Computed properties of PbInFeF6 (P3m1)

PbInFeF6 was modelled from BaInVF6 (P3m1) by replacing V by Fe, then replacing Ba by Pb.

How was it computed?
The geometry is from HSE06 (our DFT code, 420 eV cutoff) under symmetry constraints. Values from r2SCAN (our DFT code) and LDA+U (GPAW; U = 4.0 eV on Fe 3d) follow a separate relaxation.

Computing times, on virtual CPUs of a shared AMD EPYC server
Method | k-points | One run
HSE06 (our DFT code) | 4×4×4 | 96 s on 2 CPUs
r2SCAN (our DFT code) | 5×5×5 | 72 s on 1 CPU
LDA+U (GPAW) | 5×5×5 | not given
r2SCAN+rVV10 (our DFT code) | 5×5×5 | 30 s on 1 CPU
r2SCAN-L (VASP) | 5×5×5 | not given
PBE0 (our DFT code) | 4×4×4 | 80 s on 2 CPUs
PBEsol+DMFT (w2dynamics) | 8×8×8 | not given
One run is the wall time to compute the 9-atom cell from scratch, at fixed geometry with those k-points, plus any analysis of its bands, orbitals and charges, which differs between methods. Semilocal runs correct the energies, forces and stresses of HSE06 (our DFT code) and PBE0 (our DFT code) for a coarse k-mesh, and a single run's time leaves them out. DMFT's k-points and times are for primitive cells, which can have fewer atoms, and one run covers its bands and all the iterations of its loop.

A machine-learned potential finds that this structure, once disturbed, distorts and gains at least 19 meV per atom. Spin-orbit coupling is left out of the properties listed below, though the crystal holds Pb. The HSE06 k-mesh is coarse, which can put its gap about 0.05 eV off. Bulk PbInFeF6 was computed with parallel spins. At its relaxed geometry under PBEsol, the lower of two antiparallel starts ends within 15 meV per magnetic atom, so the true order is left open.

What does the calculation predict?
Method | Band gap (eV) | Formation energy (eV/atom) | Spin moment per atom (μB) | Volume per atom (Å³)
HSE06 | 2.16 | −2.327 | 0.56 | 16.28
r2SCAN | 0.70 | −2.389 | 0.56 | 15.04
LDA+U | 0.85 | n/a | 0.56 | 13.25

PBE0 typically makes a semiconductor's gap 0.5 eV too wide. The hybrid PBE0 in our DFT code disagrees on the band gap, giving 2.91 eV. Local-orbital PBEsol in the program SIESTA disagrees on the band gap, giving 0.07 eV. Dynamical mean-field theory (PBEsol+DMFT in w2dynamics; U = 7.2 eV and J = 0.82 eV on Fe d; a static U of 12 eV on F p) describes the paramagnet at 600 K. Such results depend on U and J, and a gap is typically 0.6 eV off. The paramagnet is an insulator, whose states are 0% Fe d just below the gap and 21% just above. It has a gap of about 3.8 eV and unscreened d moments of up to 4.8 μB.

What is known of its stability?
At 0 K, HSE06 finds it unstable, with imaginary vibration at the zone centre (down to 35i cm⁻¹).

Where are the atoms?
The crystal is trigonal (P3m1). Its primitive cell in POSCAR format:
PbInFeF6
1.0
5.8804 0 0
-2.9402 5.0926 0
0 0 4.8942
F Fe In Pb
6 1 1 1
Direct
0.5093 0.4907 0.8807
0.5093 0.0185 0.8807
0.9815 0.4907 0.8807
0.8281 0.1719 0.441
0.8281 0.6562 0.441
0.3438 0.1719 0.441
0.6667 0.3333 0.6713
0.3333 0.6667 0.53
0 0 0.1303